Computed properties of SrLi2SiSSe3 (Cm)

SrLi2SiSSe3 was built from SrAg2SiSSe3 (P1) by replacing Ag by Li.

Structure relaxed by r2SCAN in our DFT code. Also run on that structure: G0W0@r2SCAN (VASP). Relaxed separately: PBEsol (our DFT code).

Computing times, on virtual CPUs of a shared AMD EPYC server
Method | k-points | One run
r2SCAN (our DFT code) | 7×7×7 | 4.1 min on 1 CPU
PBEsol (our DFT code) | 7×7×7 | 2.6 min on 1 CPU
HSE06 (our DFT code) | 7×7×7 | 87 s on 8 CPUs
G0W0@r2SCAN (VASP) | 3×2×2 | not given
evGW@r2SCAN (VASP) | 3×2×2 | not given
One run is the wall time to compute the 8-atom cell from scratch, at fixed geometry with those k-points, plus any analysis of its bands, orbitals and charges, which differs between methods.

The G0W0@r2SCAN k-mesh misses a band edge, which was reached by a step of 0.65 eV along the r2SCAN bands. The formation energy's elemental references include the S8 molecule.

The crystal is monoclinic (Cm). Its primitive cell in extended XYZ format, in Å:
8
Lattice="6.1537 -0.0563 -0.208 -2.5007 5.7463 0.1864 -2.4044 -2.465 5.2393" pbc="T T T"
Si 0.992 3.527 0.998
S 3.115 3.599 1.075
Se -2.122 -0.078 4.399
Se 2.643 -0.111 0.692
Se 0.179 2.457 2.835
Sr 0.938 -0.597 3.496
Li -4.654 3.107 5.164
Li -2.203 1.593 2.373

Property | r2SCAN | G0W0@r2SCAN | PBEsol
Band gap (eV) | 2.54 | 3.74 | 1.93
Formation energy (eV/atom) | −1.440 | n/a | −1.263
Volume per atom (Å³) | 22.90 | n/a | 22.14
Harmonic-mean electron mass (m_e) | 0.415 | n/a | n/a
Harmonic-mean hole mass (m_e) | 0.69 | n/a | n/a

In r2SCAN the gap is direct; the valence edge is mainly Se p; the conduction edge is mainly Se p, Si s and Sr d. evGW@r2SCAN tends to overestimate gaps. The self-consistent evGW@r2SCAN in the program VASP gives a band gap of 4.10 eV.

At 0 K, r2SCAN finds no imaginary vibration at the zone centre.